Computed properties of La12AlSn3 (P4/mmm)

The starting structure is a calculated one from the Alexandria database (agm005890861).

The geometry is from r2SCAN (VASP, 450 eV cutoff) under symmetry constraints. Single-point runs followed with the hybrid HSE06 (VASP). Values from PBEsol (VASP) and the machine-learned potential MACE-MPA-0 follow a separate relaxation.

Computing times, on virtual CPUs of a shared Intel Xeon server
Method | k-points | One run
r2SCAN (VASP) | 7×7×2 | 7.7 min on 16 CPUs
PBEsol (VASP) | 7×7×2 | 4.5 min on 16 CPUs
HSE06 (VASP) | 6×6×2 | 76 min on 16 CPUs
HSE12 (VASP) | 6×6×2 | 1.7 h on 16 CPUs
MACE-MPA-0 | n/a | under 1 s on 1 CPU
One run is the wall time to compute the 16-atom cell from scratch, at fixed geometry with those k-points, plus any analysis of its bands, orbitals and charges, which differs between methods. HSE06 (VASP) takes its exact exchange from every second k-point along each axis. HSE12 (VASP) takes its exact exchange from every second k-point along each axis.

HSE06 tends to make a metal's bands too wide and its moments too large, so a GGA is often nearer to measurement. The density of states is a broadened average over interpolated bands, and can be 20% or more from the value at the Fermi level itself.

The crystal is tetragonal (P4/mmm). Its primitive cell in fractional coordinates:
a, b, c = 5.03, 5.03, 20.148 Å; α, β, γ = 90°, 90°, 90°
Al 0.5 0.5 0
Sn 0.5 0.5 0.5
Sn 0.5 0.5 0.2489
Sn 0.5 0.5 0.7511
La 0 0 0
La 0 0 0.5
La 0 0 0.2485
La 0 0 0.7515
La 0 0.5 0.1229
La 0 0.5 0.8771
La 0.5 0 0.1229
La 0.5 0 0.8771
La 0 0.5 0.3745
La 0 0.5 0.6255
La 0.5 0 0.3745
La 0.5 0 0.6255

At 0 K, MACE-MPA-0 finds no imaginary vibration in a supercell of 64 atoms.

Formation energy (eV/atom): r2SCAN gives −0.477, PBEsol gives −0.445, MACE-MPA-0 gives −0.419
Volume per atom (Å³): r2SCAN gives 31.86, PBEsol gives 30.02, MACE-MPA-0 gives 31.82
Bulk modulus (GPa): MACE-MPA-0 gives 38
Density of states within 0.4 eV of E_F (states/eV per atom): r2SCAN gives 1.16, HSE06 gives 0.93, PBEsol gives 1.16

It has no band gap in r2SCAN, and the states at the Fermi level are mainly La d. It has none in HSE06 or HSE12 either.